Relaxed structures: Ga3Al5N8

The Al and Ga atoms of Ga3Al5N8 were arranged in different patterns on the sites that they share. All patterns used one cell of 16 atoms with 8 of these sites, and the atoms and the lattice relaxed.

Ga3Al5N8 (P3m1), P3m1 order with 38% unlike pairs, relaxed in PBEsol (VASP):
{"group": "P3m1", "cell": {"a": 3.138, "c": 20.274}, "sites": [["Al", "1b", "1/3", "2/3", 0.0007], ["Al", "1b", "1/3", "2/3", 0.7491], ["Al", "1c", "2/3", "1/3", 0.1233], ["Al", "1c", "2/3", "1/3", 0.3748], ["Al", "1c", "2/3", "1/3", 0.6265], ["Ga", "1b", "1/3", "2/3", 0.2496], ["Ga", "1b", "1/3", "2/3", 0.5012], ["Ga", "1c", "2/3", "1/3", 0.8754], ["N", "1b", "1/3", "2/3", 0.0944], ["N", "1b", "1/3", "2/3", 0.3464], ["N", "1b", "1/3", "2/3", 0.598], ["N", "1b", "1/3", "2/3", 0.8428], ["N", "1c", "2/3", "1/3", 0.217], ["N", "1c", "2/3", "1/3", 0.4685], ["N", "1c", "2/3", "1/3", 0.7202], ["N", "1c", "2/3", "1/3", 0.9722]]}

Ga3Al5N8 (P3m1), P3m1 order with 25% unlike pairs, relaxed in PBEsol (VASP):
{"group": "P3m1", "cell": {"a": 3.138, "c": 20.264}, "sites": [["Al", "1b", "1/3", "2/3", 0.4965], ["Al", "1b", "1/3", "2/3", 0.9994], ["Al", "1c", "2/3", "1/3", 0.1221], ["Al", "1c", "2/3", "1/3", 0.3738], ["Al", "1c", "2/3", "1/3", 0.619], ["Ga", "1b", "1/3", "2/3", 0.2484], ["Ga", "1b", "1/3", "2/3", 0.7453], ["Ga", "1c", "2/3", "1/3", 0.874], ["N", "1b", "1/3", "2/3", 0.0932], ["N", "1b", "1/3", "2/3", 0.3453], ["N", "1b", "1/3", "2/3", 0.5902], ["N", "1b", "1/3", "2/3", 0.8419], ["N", "1c", "2/3", "1/3", 0.2158], ["N", "1c", "2/3", "1/3", 0.4675], ["N", "1c", "2/3", "1/3", 0.7128], ["N", "1c", "2/3", "1/3", 0.9709]]}
